Relaxed structures: MoMnIrGe

In MoMnIrGe, every Mn atom was replaced by Fe, Co or Re. Each began in the structure of MoMnIrGe, and the atoms and the lattice relaxed within its symmetry.

MoMnIrGe (F-43m), spin-polarized, relaxed in r2SCAN (our DFT code) (doubtful):
{"group": "F-43m", "cell": {"a": 6.08}, "sites": [["Ge", "4c", 0.25, 0.25, 0.25], ["Ir", "4b", 0, 0, 0.5], ["Mn", "4d", 0.25, 0.25, 0.75], ["Mo", "4a", 0, 0, 0]]}

MoMnIrGe (F-43m), spin-polarized, relaxed in rev-vdW-DF2 (VASP) (doubtful):
{"group": "F-43m", "cell": {"a": 6.07}, "sites": [["Ge", "4c", 0.25, 0.25, 0.25], ["Ir", "4b", 0, 0, 0.5], ["Mn", "4d", 0.25, 0.25, 0.75], ["Mo", "4a", 0, 0, 0]]}

MoMnIrGe (F-43m), spin-polarized, relaxed in rSCAN (GPAW) (doubtful):
{"group": "F-43m", "cell": {"a": 6.076}, "sites": [["Ge", "4c", 0.25, 0.25, 0.25], ["Ir", "4b", 0, 0, 0.5], ["Mn", "4d", 0.25, 0.25, 0.75], ["Mo", "4a", 0, 0, 0]]}

MoMnIrGe (F-43m), spin-polarized, relaxed in OFR2 (VASP) (doubtful):
{"group": "F-43m", "cell": {"a": 6.035}, "sites": [["Ge", "4d", 0.25, 0.25, 0.75], ["Ir", "4b", 0, 0, 0.5], ["Mn", "4c", 0.25, 0.25, 0.25], ["Mo", "4a", 0, 0, 0]]}

MoMnIrGe (F-43m), spin-polarized, relaxed in LDA (SIESTA):
{"group": "F-43m", "cell": {"a": 5.994}, "sites": [["Ge", "4c", 0.25, 0.25, 0.25], ["Ir", "4b", 0, 0, 0.5], ["Mn", "4d", 0.25, 0.25, 0.75], ["Mo", "4a", 0, 0, 0]]}

MoFeIrGe (F-43m), spin-polarized, not the ground state, relaxed in PBEsol (our DFT code):
{"group": "F-43m", "cell": {"a": 5.995}, "sites": [["Fe", "4d", 0.25, 0.25, 0.75], ["Ge", "4c", 0.25, 0.25, 0.25], ["Ir", "4b", 0, 0, 0.5], ["Mo", "4a", 0, 0, 0]]}

MoFeIrGe (F-43m), spin-polarized, not the ground state, relaxed in rev-vdW-DF2 (VASP):
{"group": "F-43m", "cell": {"a": 6.046}, "sites": [["Fe", "4d", 0.25, 0.25, 0.75], ["Ge", "4c", 0.25, 0.25, 0.25], ["Ir", "4b", 0, 0, 0.5], ["Mo", "4a", 0, 0, 0]]}

MoFeIrGe (F-43m), spin-polarized, not the ground state, relaxed in rSCAN (GPAW):
{"group": "F-43m", "cell": {"a": 6.053}, "sites": [["Fe", "4d", 0.25, 0.25, 0.75], ["Ge", "4c", 0.25, 0.25, 0.25], ["Ir", "4b", 0, 0, 0.5], ["Mo", "4a", 0, 0, 0]]}

MoFeIrGe (F-43m), spin-polarized, not the ground state, relaxed in OFR2 (VASP):
{"group": "F-43m", "cell": {"a": 6.025}, "sites": [["Fe", "4c", 0.25, 0.25, 0.25], ["Ge", "4d", 0.25, 0.25, 0.75], ["Ir", "4b", 0, 0, 0.5], ["Mo", "4a", 0, 0, 0]]}

MoCoIrGe (F-43m), relaxed in PBEsol (our DFT code):
{"group": "F-43m", "cell": {"a": 5.95}, "sites": [["Co", "4d", 0.25, 0.25, 0.75], ["Ge", "4c", 0.25, 0.25, 0.25], ["Ir", "4b", 0, 0, 0.5], ["Mo", "4a", 0, 0, 0]]}

MoCoIrGe (F-43m), relaxed in rev-vdW-DF2 (VASP):
{"group": "F-43m", "cell": {"a": 5.999}, "sites": [["Co", "4d", 0.25, 0.25, 0.75], ["Ge", "4c", 0.25, 0.25, 0.25], ["Ir", "4b", 0, 0, 0.5], ["Mo", "4a", 0, 0, 0]]}

MoCoIrGe (F-43m), relaxed in rSCAN (GPAW):
{"group": "F-43m", "cell": {"a": 5.969}, "sites": [["Co", "4d", 0.25, 0.25, 0.75], ["Ge", "4c", 0.25, 0.25, 0.25], ["Ir", "4b", 0, 0, 0.5], ["Mo", "4a", 0, 0, 0]]}

MoCoIrGe (F-43m), relaxed in OFR2 (VASP):
{"group": "F-43m", "cell": {"a": 5.957}, "sites": [["Co", "4c", 0.25, 0.25, 0.25], ["Ge", "4d", 0.25, 0.25, 0.75], ["Ir", "4b", 0, 0, 0.5], ["Mo", "4a", 0, 0, 0]]}

MoReIrGe (F-43m), unstable to distortion according to a learned potential, relaxed in PBEsol (our DFT code):
{"group": "F-43m", "cell": {"a": 6.16}, "sites": [["Ge", "4d", 0.25, 0.25, 0.75], ["Ir", "4b", 0, 0, 0.5], ["Mo", "4a", 0, 0, 0], ["Re", "4c", 0.25, 0.25, 0.25]]}

MoReIrGe (F-43m), unstable to distortion according to a learned potential, relaxed in rev-vdW-DF2 (VASP):
{"group": "F-43m", "cell": {"a": 6.212}, "sites": [["Ge", "4d", 0.25, 0.25, 0.75], ["Ir", "4b", 0, 0, 0.5], ["Mo", "4a", 0, 0, 0], ["Re", "4c", 0.25, 0.25, 0.25]]}

MoReIrGe (F-43m), unstable to distortion according to a learned potential, relaxed in rSCAN (GPAW):
{"group": "F-43m", "cell": {"a": 6.179}, "sites": [["Ge", "4d", 0.25, 0.25, 0.75], ["Ir", "4b", 0, 0, 0.5], ["Mo", "4a", 0, 0, 0], ["Re", "4c", 0.25, 0.25, 0.25]]}

MoReIrGe (F-43m), unstable to distortion according to a learned potential, relaxed in OFR2 (VASP):
{"group": "F-43m", "cell": {"a": 6.171}, "sites": [["Ge", "4c", 0.25, 0.25, 0.25], ["Ir", "4b", 0, 0, 0.5], ["Mo", "4a", 0, 0, 0], ["Re", "4d", 0.25, 0.25, 0.75]]}

MoReIrGe (F-43m), unstable to distortion according to a learned potential, relaxed in LDA (SIESTA):
{"group": "F-43m", "cell": {"a": 6.143}, "sites": [["Ge", "4d", 0.25, 0.25, 0.75], ["Ir", "4b", 0, 0, 0.5], ["Mo", "4a", 0, 0, 0], ["Re", "4c", 0.25, 0.25, 0.25]]}

MoReIrGe (F-43m), held on the lattice of MoMnIrGe, relaxed in r2SCAN (our DFT code):
{"group": "F-43m", "cell": {"a": 6.08}, "sites": [["Ge", "4c", 0.25, 0.25, 0.25], ["Ir", "4b", 0, 0, 0.5], ["Mo", "4a", 0, 0, 0], ["Re", "4d", 0.25, 0.25, 0.75]]}

MoReIrGe (F-43m), held on the lattice of MoMnIrGe, relaxed in PBEsol (our DFT code):
{"group": "F-43m", "cell": {"a": 6.02}, "sites": [["Ge", "4d", 0.25, 0.25, 0.75], ["Ir", "4b", 0, 0, 0.5], ["Mo", "4a", 0, 0, 0], ["Re", "4c", 0.25, 0.25, 0.25]]}

MoReIrGe (F-43m), held on the lattice of MoMnIrGe, relaxed in rev-vdW-DF2 (VASP):
{"group": "F-43m", "cell": {"a": 6.07}, "sites": [["Ge", "4c", 0.25, 0.25, 0.25], ["Ir", "4b", 0, 0, 0.5], ["Mo", "4a", 0, 0, 0], ["Re", "4d", 0.25, 0.25, 0.75]]}

MoReIrGe (F-43m), held on the lattice of MoMnIrGe, relaxed in rSCAN (GPAW):
{"group": "F-43m", "cell": {"a": 6.076}, "sites": [["Ge", "4d", 0.25, 0.25, 0.75], ["Ir", "4b", 0, 0, 0.5], ["Mo", "4a", 0, 0, 0], ["Re", "4c", 0.25, 0.25, 0.25]]}

MoReIrGe (F-43m), held on the lattice of MoMnIrGe, relaxed in OFR2 (VASP):
{"group": "F-43m", "cell": {"a": 6.035}, "sites": [["Ge", "4c", 0.25, 0.25, 0.25], ["Ir", "4b", 0, 0, 0.5], ["Mo", "4a", 0, 0, 0], ["Re", "4d", 0.25, 0.25, 0.75]]}
